Crystal record: Bi3VNbO9 (P21)

The starting structure is that of Bi3TiNbO9 (P21), with Ti replaced by V.

VASP relaxed the atoms and the lattice in PBE+U, with PBE PAW potentials (O, V_pv, Nb_pv, Bi), a 520 eV cutoff, Gaussian smearing of 0.05 eV, U = 3.25 eV on V d and 4×4×2 k-points along the computed cell's own vectors. r2SCAN was run once at that geometry, with no U, from the same starting spins. The spins are collinear and spin–orbit coupling is left out, so no moment has an orbital part. An atom's moment is the part within a sphere round it, so the atoms' moments needn't add up to the cell's. In a test, such moments on V to Ni lay typically 0.2 to 0.4 μB from measured ordered moments. In a test, a search of spin orders like the one below ended with antiparallel spins for three in four known antiferromagnets, and with parallel ones for seven in eight ferromagnets.

Computing times, on virtual CPUs of a shared Intel Xeon server
Method | k-points | Work | Runs | Total CPU time
PBE+U (VASP) | 4×4×2 | 1 cell of 28 atoms, relaxed | 3 | 2.7 h
r2SCAN (VASP) | 4×4×2 | 1 cell of 28 atoms, fixed geometry | 1 | 1.7 h
A total includes any relaxation, mostly from another method's geometry, and further runs for band edges, spin states, other properties or references, whose cells and meshes can differ.

The PBE+U formation energy is against the pure elements, each relaxed by the same method but with no U on V. It includes the fitted corrections of Wang et al. (2021) that the Materials Project uses: −0.687 eV for each O and −1.700 eV for each V. In a test on known compounds, such values lay typically 0.05 eV per atom from measured enthalpies, and over 0.18 in one case of ten. It doesn't show whether the crystal is stable against other compounds.

Net spin moment of the 28-atom cell: PBE+U gives 2.00 μB, r2SCAN gives 2.01 μB
Formation energy: PBE+U gives −2.220 eV/atom
Volume: PBE+U gives 13.80 Å³ per atom

In PBE+U the state given has parallel spins, and a gap at the computed k-points. Its spins started with sizes of 3 μB on V and 0.6 μB on Nb. The crystal was first relaxed from a start with parallel spins, and one other pattern of signs was then tried at that geometry. The first state is the one given. The other had antiparallel spins that cancel, and lay within 1 meV per atom of V of it, above or below. So small a difference leaves the true order open. The relaxation kept the symmetry of the atoms and their starting spins. Any distortions of under 0.02 Å were then averaged out.

The crystal is monoclinic (P21). Its 28-atom cell in JSON:
{"lattice_angstrom": [[5.5221, 0.0, 0.0186], [0.0, 5.5712, 0.0], [-2.6544, 0.0, 12.5486]], "species": ["O", "O", "O", "O", "O", "O", "O", "O", "O", "O", "O", "O", "O", "O", "O", "O", "O", "O", "V", "V", "Nb", "Nb", "Bi", "Bi", "Bi", "Bi", "Bi", "Bi"], "fractional": [[0.3186, 0.0641, 0.3029], [0.012, 0.0617, 0.6852], [0.6814, 0.5641, 0.6971], [0.988, 0.5617, 0.3148], [0.331, 0.0903, 0.0048], [0.669, 0.5903, 0.9952], [0.0289, 0.2897, 0.1222], [0.9114, 0.2903, 0.8795], [0.9711, 0.7897, 0.8778], [0.0886, 0.7903, 0.1205], [0.545, 0.3528, 0.1775], [0.3692, 0.3579, 0.8269], [0.455, 0.8528, 0.8225], [0.6308, 0.8579, 0.1731], [0.7358, 0.2391, 0.4975], [0.2411, 0.2377, 0.5014], [0.2642, 0.7391, 0.5025], [0.7589, 0.7377, 0.4986], [0.3269, 0.0548, 0.1659], [0.6731, 0.5548, 0.8341], [0.1805, 0.055, 0.8293], [0.8195, 0.555, 0.1707], [0.7642, 0.0074, 0.0032], [0.2358, 0.5074, 0.9968], [0.9782, 0.9631, 0.3989], [0.5774, 0.9627, 0.6028], [0.0218, 0.4631, 0.6011], [0.4226, 0.4627, 0.3972]]}

Spin moments in μB, in the same order of atoms:
PBE+U: −0.06 0.00 −0.06 0.00 −0.02 −0.02 0.00 0.00 0.00 0.00 0.00 0.00 0.00 0.00 0.00 0.00 0.00 0.00 1.02 1.02 0.02 0.02 0.01 0.01 0.00 0.00 0.00 0.00
r2SCAN: −0.08 0.00 −0.08 0.00 −0.02 −0.02 0.00 0.01 0.00 0.01 0.00 0.01 0.00 0.01 0.00 0.00 0.00 0.00 0.99 0.99 0.03 0.03 0.01 0.01 0.00 0.00 0.00 0.00